Orthorhombic Mg2CoO3 from first principles

The starting structure is that of Cu2CoO3 (Pmmn), with Cu replaced by Mg.

Method
VASP relaxed the atoms and the lattice in PBE+U, with PBE PAW potentials (O, Mg, Co), a 520 eV cutoff, Gaussian smearing of 0.05 eV, U = 3.32 eV on Co d and 5×5×3 k-points along the computed cell's own vectors. r2SCAN was run once at that geometry, with no U, from the same starting spins. The spins are collinear and spin–orbit coupling is left out, so no moment has an orbital part. An atom's moment is the part within a sphere round it, so the atoms' moments needn't add up to the cell's. In a test, such moments on V to Ni lay typically 0.2 to 0.4 μB from measured ordered moments. In a test, a search of spin orders like the one below ended with antiparallel spins for three in four known antiferromagnets, and with parallel ones for seven in eight ferromagnets.

Computing times, on virtual CPUs of a shared server
Method | k-points | Work | Runs | Total CPU time
PBE+U (VASP) | 5×5×3 | 1 cell of 24 atoms, relaxed | 9 | 1.9 h
r2SCAN (VASP) | 5×5×3 | 1 cell of 24 atoms, fixed geometry | 1 | 72 min
A total includes any relaxation, mostly from another method's geometry, and further runs for band edges, spin states, other properties or references, whose cells and meshes can differ.

The atoms moved far, or the cell changed much in shape, as it relaxed. So its bonds may not be those of the starting structure. The PBE+U formation energy is against the pure elements, each relaxed by the same method but with no U on Co. It includes the fitted corrections of Wang et al. (2021) that the Materials Project uses: −0.687 eV for each O and −1.638 eV for each Co. In a test on known compounds, such values lay typically 0.05 eV per atom from measured enthalpies, and over 0.18 in one case of ten. It doesn't show whether the crystal is stable against other compounds.

Structure
The crystal is orthorhombic (Immm). Its 24-atom cell in extended XYZ format, in Å:
24
Lattice="4.3291 0 2.9819 4.3291 0 -2.9819 0 8.9556 0" pbc="T T T"
O 4.329 1.511 -2.236
O 4.329 7.445 -2.236
O 6.494 2.967 -0.745
O 6.494 5.988 -0.745
O 6.494 0 -0.745
O 4.329 4.478 -2.236
O 4.329 1.511 0.745
O 4.329 7.445 0.745
O 2.165 2.967 -0.745
O 2.165 5.988 -0.745
O 2.165 0 -0.745
O 4.329 4.478 0.745
Mg 4.329 5.94 -0.745
Mg 4.329 3.015 -0.745
Mg 2.165 7.493 0.745
Mg 2.165 1.462 0.745
Mg 4.329 5.94 2.236
Mg 4.329 3.015 2.236
Mg 6.494 7.493 0.745
Mg 6.494 1.462 0.745
Co 2.165 4.478 0.745
Co 4.329 0 -0.745
Co 6.494 4.478 0.745
Co 4.329 0 2.236

Spin moments in μB, in the same order of atoms:
PBE+U: 0.00 0.00 0.00 0.00 0.00 0.00 0.00 0.00 0.00 0.00 0.00 0.00 0.00 0.00 0.00 0.00 0.00 0.00 0.00 0.00 2.67 2.67 −2.67 −2.67
r2SCAN: 0.00 0.00 0.00 0.00 0.00 0.00 0.00 0.00 0.00 0.00 0.00 0.00 0.00 0.00 0.00 0.00 0.00 0.00 0.00 0.00 2.62 2.62 −2.62 −2.62

Results
Net spin moment of the 24-atom cell: PBE+U gives 0.00 μB, r2SCAN gives 0.00 μB
Formation energy: PBE+U gives −2.456 eV/atom
Volume: PBE+U gives 9.63 Å³ per atom

In PBE+U the state given has antiparallel spins that cancel, and a gap at the computed k-points. Its spins started with sizes of 4 μB on Co. The cell was doubled to hold this order. The crystal was first relaxed from a start with parallel spins, and two other patterns of signs were then tried at that geometry. The lower lay 37 meV per atom of Co below the first state, so it was relaxed in its turn and is the one given. The first had parallel spins, with a net moment of 12.00 μB for this cell. An order that wasn't tried may lie lower. The relaxation kept the symmetry of the atoms and their starting spins. Any distortions of under 0.02 Å were then averaged out. The crystal started in the space group Pmmn and ended in Immm. That change may belong to this one state at 0 K, and need not be seen in a sample.